Relaxed structures: Cd4SSeTe2

In Cd4SSeTe2, one S atom in 4 was replaced by As, Bi or Po. All runs used one cell of 32 atoms, in which the atoms and the lattice relaxed.

Cd4SSeTe2 (I-42m), relaxed in SOGGA (VASP):
{"group": "I-42m", "cell": {"a": 6.219, "c": 12.341}, "sites": [["Cd", "8i", 0.2424, 0.2424, 0.6131], ["S", "2b", 0, 0, 0.5], ["Se", "2a", 0, 0, 0], ["Te", "4d", 0, 0.5, 0.25]]}

As substituting for S in Cd4SSeTe2 (I-42m), 1 in 4, relaxed in r2SCAN (VASP):
{"group": "I-4m2", "cell": {"a": 8.845, "c": 25.48}, "sites": [["As", "2a", 0, 0, 0], ["Cd", "8i", 0, 0.2409, 0.0581], ["Cd", "8i", 0, 0.2447, 0.5558], ["Cd", "8i", 0, 0.2534, 0.3043], ["Cd", "8i", 0, 0.2607, 0.8081], ["S", "2b", 0, 0, 0.5], ["S", "2c", 0, 0.5, 0.25], ["S", "2d", 0, 0.5, 0.75], ["Se", "4e", 0, 0, 0.2466], ["Se", "4f", 0, 0.5, 0.0013], ["Te", "16j", 0.2461, 0.2475, 0.3741]]}

As substituting for S in Cd4SSeTe2 (I-42m), 1 in 4, relaxed in PBEsol (VASP):
{"group": "I-4m2", "cell": {"a": 8.77, "c": 25.224}, "sites": [["As", "2a", 0, 0, 0], ["Cd", "8i", 0, 0.2415, 0.0582], ["Cd", "8i", 0, 0.2442, 0.5559], ["Cd", "8i", 0, 0.2537, 0.3044], ["Cd", "8i", 0, 0.2607, 0.8081], ["S", "2b", 0, 0, 0.5], ["S", "2c", 0, 0.5, 0.25], ["S", "2d", 0, 0.5, 0.75], ["Se", "4e", 0, 0, 0.2468], ["Se", "4f", 0, 0.5, 0.0012], ["Te", "16j", 0.2459, 0.2477, 0.3742]]}

As substituting for S in Cd4SSeTe2 (I-42m), 1 in 4, relaxed in SOGGA (VASP):
{"group": "I-4m2", "cell": {"a": 8.729, "c": 25.162}, "sites": [["As", "2a", 0, 0, 0], ["Cd", "8i", 0, 0.2414, 0.0584], ["Cd", "8i", 0, 0.2445, 0.5557], ["Cd", "8i", 0, 0.2531, 0.304], ["Cd", "8i", 0, 0.2614, 0.8083], ["S", "2b", 0, 0, 0.5], ["S", "2c", 0, 0.5, 0.25], ["S", "2d", 0, 0.5, 0.75], ["Se", "4e", 0, 0, 0.2462], ["Se", "4f", 0, 0.5, 0.0014], ["Te", "16j", 0.2455, 0.2472, 0.3742]]}

Bi substituting for S in Cd4SSeTe2 (I-42m), 1 in 4, relaxed in r2SCAN (VASP):
{"group": "I-4m2", "cell": {"a": 8.912, "c": 25.548}, "sites": [["Bi", "2a", 0, 0, 0], ["Cd", "8i", 0, 0.2428, 0.5558], ["Cd", "8i", 0, 0.2502, 0.3021], ["Cd", "8i", 0, 0.2592, 0.0645], ["Cd", "8i", 0, 0.2628, 0.8086], ["S", "2b", 0, 0, 0.5], ["S", "2c", 0, 0.5, 0.25], ["S", "2d", 0, 0.5, 0.75], ["Se", "4e", 0, 0, 0.2439], ["Se", "4f", 0, 0.5, 0.0005], ["Te", "16j", 0.2424, 0.2431, 0.6276]]}

Bi substituting for S in Cd4SSeTe2 (I-42m), 1 in 4, relaxed in PBEsol (VASP):
{"group": "I-4m2", "cell": {"a": 8.826, "c": 25.372}, "sites": [["Bi", "2a", 0, 0, 0], ["Cd", "8i", 0, 0.2425, 0.556], ["Cd", "8i", 0, 0.2502, 0.3019], ["Cd", "8i", 0, 0.2597, 0.0646], ["Cd", "8i", 0, 0.2631, 0.8087], ["S", "2b", 0, 0, 0.5], ["S", "2c", 0, 0.5, 0.25], ["S", "2d", 0, 0.5, 0.75], ["Se", "4e", 0, 0, 0.2438], ["Se", "4f", 0, 0.5, 0.0003], ["Te", "16j", 0.2424, 0.2429, 0.6277]]}

Bi substituting for S in Cd4SSeTe2 (I-42m), 1 in 4, relaxed in SOGGA (VASP):
{"group": "I-4m2", "cell": {"a": 8.792, "c": 25.258}, "sites": [["Bi", "2a", 0, 0, 0], ["Cd", "8i", 0, 0.2425, 0.5557], ["Cd", "8i", 0, 0.2497, 0.3015], ["Cd", "8i", 0, 0.2601, 0.0648], ["Cd", "8i", 0, 0.2636, 0.8089], ["S", "2b", 0, 0, 0.5], ["S", "2c", 0, 0.5, 0.25], ["S", "2d", 0, 0.5, 0.75], ["Se", "4e", 0, 0, 0.2433], ["Se", "4f", 0, 0.5, 0.0005], ["Te", "16j", 0.2419, 0.2423, 0.6276]]}

Po substituting for S in Cd4SSeTe2 (I-42m), 1 in 4, relaxed in r2SCAN (VASP):
{"group": "I-4m2", "cell": {"a": 8.987, "c": 25.182}, "sites": [["Cd", "8i", 0, 0.2413, 0.5565], ["Cd", "8i", 0, 0.2515, 0.3027], ["Cd", "8i", 0, 0.2609, 0.8079], ["Cd", "8i", 0, 0.2655, 0.064], ["Po", "2a", 0, 0, 0], ["S", "2b", 0, 0, 0.5], ["S", "2c", 0, 0.5, 0.25], ["S", "2d", 0, 0.5, 0.75], ["Se", "4e", 0, 0, 0.2452], ["Se", "4f", 0, 0.5, 0.5009], ["Te", "16j", 0.2438, 0.2447, 0.6275]]}

Po substituting for S in Cd4SSeTe2 (I-42m), 1 in 4, relaxed in PBEsol (VASP):
{"group": "I-4m2", "cell": {"a": 8.9, "c": 24.989}, "sites": [["Cd", "8i", 0, 0.241, 0.5567], ["Cd", "8i", 0, 0.2519, 0.3028], ["Cd", "8i", 0, 0.2612, 0.8079], ["Cd", "8i", 0, 0.2657, 0.0642], ["Po", "2a", 0, 0, 0], ["S", "2b", 0, 0, 0.5], ["S", "2c", 0, 0.5, 0.25], ["S", "2d", 0, 0.5, 0.75], ["Se", "4e", 0, 0, 0.2453], ["Se", "4f", 0, 0.5, 0.501], ["Te", "16j", 0.2439, 0.2446, 0.6276]]}

Po substituting for S in Cd4SSeTe2 (I-42m), 1 in 4, relaxed in SOGGA (VASP):
{"group": "I-4m2", "cell": {"a": 8.87, "c": 24.873}, "sites": [["Cd", "8i", 0, 0.2407, 0.5565], ["Cd", "8i", 0, 0.2518, 0.3026], ["Cd", "8i", 0, 0.2614, 0.8079], ["Cd", "8i", 0, 0.2662, 0.0642], ["Po", "2a", 0, 0, 0], ["S", "2b", 0, 0, 0.5], ["S", "2c", 0, 0.5, 0.25], ["S", "2d", 0, 0.5, 0.75], ["Se", "4e", 0, 0, 0.245], ["Se", "4f", 0, 0.5, 0.5012], ["Te", "16j", 0.2436, 0.2444, 0.6275]]}
